Crystal record: Ni7SnAl4 (P-3m1)

This crystal was derived from Fe7GaAl4 (P-3m1) by replacing Ga by Sn, then replacing Fe by Ni.

The geometry is from PBEsol (our DFT code, 420 eV cutoff) under symmetry constraints. Values from the hybrid HSE06 (our DFT code), the machine-learned potential SevenNet-l3i5 and the hybrid HSEsol (our DFT code) follow a separate relaxation.

Computing times, on virtual CPUs of a shared Intel Xeon server
Method | k-points | One run
PBEsol (our DFT code) | 9×9×3 | 45 s on 1 CPU
OFR2 (VASP) | 9×9×3 | not given
r2SCAN (our DFT code) | 9×9×3 | 1.8 min on 1 CPU
HSE06 (our DFT code) | 9×9×3 | 80 s on 8 CPUs
HSEsol (our DFT code) | 9×9×3 | 3.8 min on 8 CPUs
SevenNet-l3i5 | n/a | 1.6 s on 1 CPU
PBEsol+DMFT (w2dynamics) | 10×10×4 | not given
One run is the wall time to compute the 12-atom cell from scratch, at fixed geometry with those k-points, plus any analysis of its bands, orbitals and charges, which differs between methods. DMFT's k-points and times are for primitive cells, which can have fewer atoms, and one run covers its bands and all the iterations of its loop.

PBEsol: This metal's shear constants change too much with the k-mesh or smearing to give. The properties listed below are for a state with no moment on Ni. HSE06 tends to make a metal's bands too wide and its moments too large, so a GGA is often nearer to measurement. HSEsol tends to make a metal's bands too wide and its moments too large, so a GGA is often nearer to measurement. HSEsol is HSE06's screened hybrid on PBEsol in place of PBE. The density of states is a broadened average over interpolated bands, and can be 20% or more from the value at the Fermi level itself.

The crystal is trigonal, P-3m1 (No. 164), with a = 3.992 Å, c = 10.572 Å. Its sites are Al 2d (2/3, 1/3, 0.3203), 2d (2/3, 1/3, 0.0760); Ni 1a (0, 0, 0), 2c (0, 0, 0.2463), 2d (1/3, 2/3, 0.1540), 2d (1/3, 2/3, 0.3932); Sn 1b (0, 0, 1/2).

Property | PBEsol | HSE06 | SevenNet-l3i5 | HSEsol
Formation energy (eV/atom) | −0.422 | −0.438 | −0.428 | n/a
Volume per atom (Å³) | 12.16 | 12.22 | 12.64 | 11.89
Bulk modulus (GPa) | 165 | n/a | 157 | n/a
Density of states within 0.4 eV of E_F (states/eV per atom) | 0.55 | 0.33 | n/a | 0.32
Highest phonon at Γ (cm⁻¹) | 385 | n/a | 368 | n/a

It has no band gap in PBEsol, and the states at the Fermi level are mainly Ni d. It has none in HSE06 or HSEsol either. Dynamical mean-field theory (PBEsol+DMFT in w2dynamics; U = 8.5 eV and J = 0.93 eV on Ni d) describes the paramagnet at 600 K. Such results depend on U and J. The paramagnet is a Fermi liquid. It has a mass enhancement of 1.3 and no large unscreened d moment.

At 0 K, PBEsol finds no imaginary vibration at the zone centre.